Computed properties of Sc2ZrIn (I4/mmm)

The starting structure is a calculated one from the Alexandria database (agm003180565).

We optimised the atoms and lattice with plane-wave r2SCAN in our DFT code, keeping the symmetry. We then ran the hybrid HSE06 (our DFT code) on the result. For comparison we relaxed it with PBEsol (our DFT code) and the machine-learned potential MACE-MPA-0.

Computing times, on virtual CPUs of a shared AMD EPYC server
Method | k-points | One run
r2SCAN (our DFT code) | 11×11×11 | 37 s on 1 CPU
r2SCAN (VASP) | 11×11×11 | not given
PBEsol (our DFT code) | 11×11×11 | 26 s on 1 CPU
r2SCAN (our DFT code, second run) | 11×11×11 | 49 s on 1 CPU
HSE06 (our DFT code) | 10×10×10 | 28 s on 8 CPUs
MACE-MPA-0 | n/a | under 1 s on 1 CPU
One run is the wall time to compute the 4-atom cell from scratch, at fixed geometry with those k-points, plus any analysis of its bands, orbitals and charges, which differs between methods.

The Fermi velocity is from interpolated bands, which at times puts it 10 to 20% too low. HSE06 tends to make a metal's bands too wide and its moments too large, so a GGA is often nearer to measurement. The density of states is a broadened average over interpolated bands, and can be 20% or more from the value at the Fermi level itself.

The crystal is tetragonal (I4/mmm). Its primitive cell in extended XYZ format, in Å:
4
Lattice="-2.2056 2.2056 4.6731 2.2056 -2.2056 4.6731 2.2056 2.2056 -4.6731" pbc="T T T"
Sc 0 2.206 2.337
Sc 2.206 0 2.337
Zr 0 0 0
In 0 0 4.673

Property | r2SCAN | HSE06 | PBEsol | MACE-MPA-0
Formation energy (eV/atom) | −0.279 | n/a | −0.265 | −0.231
Volume per atom (Å³) | 22.73 | n/a | 21.80 | 22.75
Bulk modulus (GPa) | n/a | n/a | 78 | 63
Density of states at E_F (states/eV per atom) | 1.33 | 1.15 | 1.22 | n/a
Shear modulus (GPa) | n/a | n/a | 40 | 36
Debye temperature from elasticity (K) | n/a | n/a | 316 | 300
Highest phonon at Γ (cm⁻¹) | n/a | n/a | 236 | 180
Mean Fermi velocity (10⁵ m/s) | 2.2 | 2.6 | 2.3 | n/a

It has no band gap in r2SCAN, and the states at the Fermi level are mainly Sc d and Zr d. It has none in HSE06 either.

At 0 K, PBEsol finds no imaginary vibration at the zone centre.